Relaxed structures: MoP

Films of MoP with (11-20) faces were cut to different thicknesses. Each has the bulk's composition, and bare surfaces. The in-plane lattice was held at the bulk's, and all atoms relaxed.

The (11-20) surface of MoP (P63/mmc), 4.8 Å film, relaxed in PBEsol (Quantum ESPRESSO):
24
Lattice="12.7257 0 0 0 5.5433 0 0 0 16.2036" pbc="T T F"
P 7.895 0.921 6.403
P 11.194 0.921 6.403
P 1.532 4.623 6.403
P 4.831 4.623 6.403
Mo 0 2.772 6.705
Mo 6.363 2.772 6.705
Mo 9.544 2.608 6.887
Mo 3.181 2.935 6.887
Mo 0 0 8.102
Mo 6.363 0 8.102
Mo 9.544 0.017 8.102
P 1.51 1.76 8.102
P 4.852 1.76 8.102
P 7.873 3.784 8.102
P 11.215 3.784 8.102
Mo 3.181 5.527 8.102
Mo 9.544 2.608 9.317
Mo 3.181 2.935 9.317
Mo 0 2.772 9.499
Mo 6.363 2.772 9.499
P 7.895 0.921 9.801
P 11.194 0.921 9.801
P 1.532 4.623 9.801
P 4.831 4.623 9.801

The (11-20) surface of MoP (P63/mmc), 6.4 Å film, relaxed in PBEsol (Quantum ESPRESSO):
32
Lattice="12.7257 0 0 0 5.5433 0 0 0 17.8054" pbc="T T F"
P 7.862 0.979 6.343
P 11.227 0.979 6.343
P 1.499 4.564 6.343
P 4.864 4.564 6.343
Mo 9.544 2.638 6.781
Mo 3.181 2.905 6.781
Mo 0 2.772 6.857
Mo 6.363 2.772 6.857
Mo 9.544 0.088 8.029
Mo 3.181 5.455 8.029
Mo 0 0 8.074
Mo 6.363 0 8.074
P 1.628 1.783 8.154
P 4.734 1.783 8.154
P 7.991 3.76 8.154
P 11.097 3.76 8.154
P 7.991 0.988 9.651
P 11.097 0.988 9.651
Mo 0 2.772 9.732
Mo 6.363 2.772 9.732
P 1.628 4.555 9.651
P 4.734 4.555 9.651
Mo 3.181 2.683 9.776
Mo 9.544 2.86 9.776
Mo 0 0 10.948
Mo 6.363 0 10.948
Mo 3.181 0.134 11.025
Mo 9.544 5.41 11.025
P 1.499 1.792 11.462
P 4.864 1.792 11.462
P 7.862 3.751 11.462
P 11.227 3.751 11.462

The (11-20) surface of MoP (P63/mmc), 8.0 Å film, relaxed in PBEsol (Quantum ESPRESSO):
40
Lattice="12.7257 0 0 0 5.5433 0 0 0 19.4072" pbc="T T F"
P 7.883 0.965 6.383
P 11.205 0.965 6.383
P 1.52 4.578 6.383
P 4.842 4.578 6.383
Mo 9.544 2.651 6.706
Mo 3.181 2.892 6.706
Mo 0 2.772 6.802
Mo 6.363 2.772 6.802
Mo 0 0 8.148
Mo 6.363 0 8.148
Mo 9.544 0.07 8.081
P 1.626 1.809 8.104
P 4.737 1.809 8.104
P 7.989 3.734 8.104
P 11.1 3.734 8.104
Mo 3.181 5.473 8.081
P 7.966 0.932 9.704
P 11.122 0.932 9.704
Mo 0 2.772 9.704
Mo 3.181 2.762 9.704
Mo 6.363 2.772 9.704
Mo 9.544 2.781 9.704
P 1.604 4.611 9.704
P 4.759 4.611 9.704
Mo 0 0 11.259
Mo 6.363 0 11.259
Mo 9.544 0.07 11.326
P 1.626 1.809 11.303
P 4.737 1.809 11.303
P 7.989 3.734 11.303
P 11.1 3.734 11.303
Mo 3.181 5.473 11.326
Mo 0 2.772 12.605
Mo 6.363 2.772 12.605
Mo 9.544 2.651 12.701
Mo 3.181 2.892 12.701
P 7.883 0.965 13.024
P 11.205 0.965 13.024
P 1.52 4.578 13.024
P 4.842 4.578 13.024
